Relaxed structures: TaB

The amount of Nb in TaB was varied, by putting it in place of one Ta atom in cells of 28, 16 and 8 atoms. In each cell the atoms and the lattice relaxed.

TaB (Cmcm), relaxed in rev-vdW-DF2 (CP2K):
{"group": "Cmcm", "cell": {"a": 3.278, "b": 8.68, "c": 3.153}, "sites": [["B", "4c", 0, 0.4398, 0.75], ["Ta", "4c", 0, 0.1456, 0.75]]}

Nb substituting for Ta in TaB (Cmcm), 7.14% Nb, relaxed in r2SCAN (our DFT code):
28
Lattice="-6.5597 0 -3.1538 -4.9198 -4.3468 3.1539 -4.9198 4.3468 3.1539" pbc="T T T"
Ta -9.839 -1.262 -0.788
Ta -6.559 -1.263 -0.789
B -8.197 0.517 -0.792
B -4.92 0.523 -0.789
Ta -11.48 -3.082 0.789
Ta -8.199 -3.082 0.788
B -11.482 -0.522 0.788
B -8.198 -0.522 0.789
B -4.92 -0.522 0.787
B -1.639 -0.521 0.788
Nb -9.84 1.264 0.789
Ta -6.559 1.263 0.788
Ta -3.28 1.263 0.786
B -9.84 3.834 0.789
B -6.56 -3.827 2.365
Ta -13.12 -1.263 2.366
Ta -9.84 -1.262 2.366
Ta -6.56 -1.264 2.365
B -14.759 0.523 2.366
B -11.482 0.517 2.369
B -8.197 0.518 2.368
B -4.922 0.518 2.362
Ta -8.2 3.084 2.366
Ta -4.92 3.084 2.365
B -11.48 -0.521 3.943
B -8.199 -0.522 3.944
Ta -9.84 1.263 3.944
Ta -6.56 1.263 3.943

Nb substituting for Ta in TaB (Cmcm), 7.14% Nb, relaxed in PBEsol (our DFT code):
28
Lattice="-6.5327 0 -3.1432 -4.8998 -4.3277 3.1437 -4.8998 4.3277 3.1437" pbc="T T T"
Ta -9.799 -1.258 -0.785
Ta -6.532 -1.259 -0.786
B -8.164 0.517 -0.788
B -4.9 0.522 -0.786
Ta -11.433 -3.068 0.787
Ta -8.166 -3.068 0.786
B -11.434 -0.519 0.786
B -8.164 -0.519 0.786
B -4.9 -0.521 0.785
B -1.633 -0.52 0.785
Nb -9.799 1.259 0.786
Ta -6.532 1.259 0.786
Ta -3.266 1.259 0.784
B -9.799 3.815 0.786
B -6.533 -3.809 2.358
Ta -13.067 -1.259 2.359
Ta -9.799 -1.258 2.358
Ta -6.533 -1.26 2.358
B -14.699 0.522 2.358
B -11.435 0.517 2.361
B -8.164 0.517 2.36
B -4.902 0.517 2.356
Ta -8.167 3.069 2.358
Ta -4.899 3.069 2.358
B -11.433 -0.52 3.931
B -8.166 -0.521 3.931
Ta -9.8 1.259 3.932
Ta -6.533 1.259 3.93

Nb substituting for Ta in TaB (Cmcm), 7.14% Nb, relaxed in r2SCAN+D3(BJ) (our DFT code):
28
Lattice="-6.5339 0 -3.1426 -4.9005 -4.3304 3.1426 -4.9005 4.3304 3.1426" pbc="T T T"
Ta -9.801 -1.258 -0.786
Ta -6.533 -1.259 -0.786
B -8.165 0.516 -0.789
B -4.9 0.522 -0.786
Ta -11.435 -3.07 0.786
Ta -8.167 -3.07 0.786
B -11.437 -0.52 0.786
B -8.165 -0.52 0.786
B -4.901 -0.52 0.785
B -1.633 -0.52 0.785
Nb -9.801 1.261 0.786
Ta -6.533 1.259 0.785
Ta -3.267 1.259 0.784
B -9.801 3.819 0.786
B -6.534 -3.812 2.357
Ta -13.069 -1.259 2.357
Ta -9.801 -1.258 2.357
Ta -6.534 -1.26 2.357
B -14.701 0.522 2.357
B -11.437 0.516 2.36
B -8.165 0.517 2.36
B -4.903 0.517 2.354
Ta -8.168 3.071 2.357
Ta -4.9 3.071 2.357
B -11.435 -0.52 3.929
B -8.167 -0.52 3.929
Ta -9.801 1.259 3.93
Ta -6.535 1.259 3.929

Nb substituting for Ta in TaB (Cmcm), 7.14% Nb, relaxed in HSE06 (our DFT code):
28
Lattice="-6.5492 0 -3.1503 -4.9118 -4.34 3.15 -4.9118 4.34 3.15" pbc="T T T"
Ta -9.824 -1.26 -0.788
Ta -6.548 -1.262 -0.788
B -8.185 0.518 -0.79
B -4.912 0.522 -0.788
Ta -11.461 -3.078 0.788
Ta -8.186 -3.078 0.787
B -11.462 -0.519 0.787
B -8.185 -0.519 0.787
B -4.912 -0.521 0.786
B -1.637 -0.52 0.787
Nb -9.824 1.261 0.787
Ta -6.548 1.261 0.787
Ta -3.274 1.261 0.785
B -9.824 3.826 0.787
B -6.549 -3.821 2.362
Ta -13.099 -1.262 2.363
Ta -9.824 -1.26 2.362
Ta -6.549 -1.262 2.362
B -14.736 0.522 2.362
B -11.462 0.518 2.364
B -8.185 0.518 2.364
B -4.913 0.518 2.361
Ta -8.187 3.078 2.362
Ta -4.911 3.078 2.363
B -11.462 -0.52 3.938
B -8.186 -0.521 3.939
Ta -9.824 1.261 3.939
Ta -6.55 1.261 3.938

Nb substituting for Ta in TaB (Cmcm), 12.5% Nb, relaxed in r2SCAN (our DFT code):
16
Lattice="1.6418 -4.3464 3.1547 1.6418 4.3464 3.1547 -6.5652 0 -0.0011" pbc="T T T"
B -4.924 -0.514 0.788
B -1.641 -0.522 0.788
Ta -3.282 -1.262 2.365
Ta 0 -1.264 2.365
B -4.926 0.521 2.363
B -1.638 0.517 2.362
Ta -4.924 3.085 2.365
Ta -1.641 3.082 2.366
Ta -1.64 -3.082 3.942
Ta 1.641 -3.082 3.944
B -1.639 -0.522 3.943
B 1.64 -0.522 3.943
Nb -3.282 1.265 3.943
Ta 0.001 1.262 3.943
B -1.638 0.521 5.522
B 1.64 0.517 5.524

Nb substituting for Ta in TaB (Cmcm), 12.5% Nb, relaxed in PBEsol (our DFT code):
16
Lattice="1.6347 -4.3273 3.1442 1.6347 4.3273 3.1442 -6.5365 0 -0.0011" pbc="T T T"
B -4.902 -0.514 0.785
B -1.634 -0.521 0.786
Ta -3.268 -1.258 2.357
Ta 0 -1.26 2.357
B -4.904 0.52 2.355
B -1.632 0.517 2.355
Ta -4.902 3.069 2.357
Ta -1.634 3.067 2.358
Ta -1.633 -3.067 3.929
Ta 1.634 -3.067 3.931
B -1.632 -0.52 3.93
B 1.633 -0.52 3.93
Nb -3.268 1.259 3.929
Ta 0.001 1.258 3.93
B -1.631 0.52 5.503
B 1.633 0.517 5.505

Nb substituting for Ta in TaB (Cmcm), 12.5% Nb, relaxed in r2SCAN+D3(BJ) (our DFT code):
16
Lattice="1.6354 -4.3299 3.1434 1.6354 4.3299 3.1434 -6.5393 0 -0.0012" pbc="T T T"
B -4.904 -0.512 0.785
B -1.635 -0.521 0.785
Ta -3.269 -1.258 2.357
Ta 0 -1.26 2.357
B -4.907 0.52 2.354
B -1.632 0.516 2.354
Ta -4.904 3.072 2.356
Ta -1.634 3.07 2.357
Ta -1.634 -3.069 3.928
Ta 1.635 -3.069 3.93
B -1.632 -0.521 3.929
B 1.634 -0.521 3.929
Nb -3.269 1.261 3.928
Ta 0.001 1.259 3.929
B -1.631 0.52 5.502
B 1.633 0.516 5.504

Nb substituting for Ta in TaB (Cmcm), 12.5% Nb, relaxed in HSE06 (our DFT code):
16
Lattice="1.6392 -4.3382 3.1505 1.6392 4.3382 3.1505 -6.5545 0 -0.0013" pbc="T T T"
B -4.916 -0.515 0.787
B -1.638 -0.521 0.787
Ta -3.277 -1.259 2.362
Ta 0.001 -1.262 2.362
B -4.917 0.521 2.36
B -1.637 0.517 2.36
Ta -4.915 3.079 2.362
Ta -1.639 3.077 2.363
Ta -1.637 -3.077 3.936
Ta 1.639 -3.077 3.939
B -1.637 -0.52 3.938
B 1.639 -0.52 3.938
Nb -3.276 1.26 3.937
Ta 0.001 1.259 3.938
B -1.636 0.521 5.514
B 1.638 0.517 5.515

Nb substituting for Ta in TaB (Cmcm), 25% Nb, relaxed in r2SCAN (our DFT code):
8
Lattice="3.2833 -0.0002 -3.157 -3.2833 0.0002 -3.157 -1.6419 4.3507 0" pbc="T T T"
Nb 0 1.267 -5.525
B -1.641 0.517 -3.946
B 1.642 0.517 -3.946
Ta -1.642 3.087 -3.946
Ta 0 1.265 -2.368
B -3.283 3.836 -2.368
B -0.001 3.827 -2.368
Ta -1.642 3.087 -0.789

Nb substituting for Ta in TaB (Cmcm), 25% Nb, relaxed in PBEsol (our DFT code):
8
Lattice="3.2683 -0.0002 -3.1456 -3.2683 0.0002 -3.1456 -1.6344 4.3306 0" pbc="T T T"
Nb 0 1.261 -5.505
B -1.634 0.516 -3.932
B 1.634 0.516 -3.932
Ta -1.635 3.071 -3.932
Ta 0 1.261 -2.359
B -3.268 3.817 -2.359
B -0.001 3.81 -2.359
Ta -1.635 3.071 -0.786

Nb substituting for Ta in TaB (Cmcm), 25% Nb, relaxed in r2SCAN+D3(BJ) (our DFT code):
8
Lattice="3.2701 -0.0002 -3.1455 -3.2701 0.0002 -3.1455 -1.6353 4.3338 0" pbc="T T T"
Nb 0 1.263 -5.505
B -1.635 0.516 -3.932
B 1.635 0.516 -3.932
Ta -1.635 3.074 -3.932
Ta 0 1.261 -2.359
B -3.27 3.82 -2.359
B -0.001 3.812 -2.359
Ta -1.635 3.074 -0.786

Nb substituting for Ta in TaB (Cmcm), 25% Nb, relaxed in HSE06 (our DFT code):
8
Lattice="3.2763 -0.0004 -3.1525 -3.2763 0.0004 -3.1525 -1.6386 4.3398 0" pbc="T T T"
Nb 0 1.262 -5.517
B -1.638 0.518 -3.941
B 1.638 0.518 -3.941
Ta -1.639 3.078 -3.941
Ta 0.001 1.262 -2.364
B -3.277 3.825 -2.364
B -0.001 3.818 -2.364
Ta -1.639 3.078 -0.788

Nb substituting for Ta in TaB (Cmcm), 25% Nb, relaxed in rev-vdW-DF2 (CP2K):
8
Lattice="3.2836 -0.0002 -3.1553 -3.2836 0.0002 -3.1553 -1.6421 4.3478 0" pbc="T T T"
Nb 0 1.269 -5.522
B -1.642 0.519 -3.944
B 1.642 0.518 -3.944
Ta -1.642 3.083 -3.944
Ta 0.001 1.267 -2.366
B -3.283 3.831 -2.366
B -0.002 3.822 -2.366
Ta -1.642 3.083 -0.789
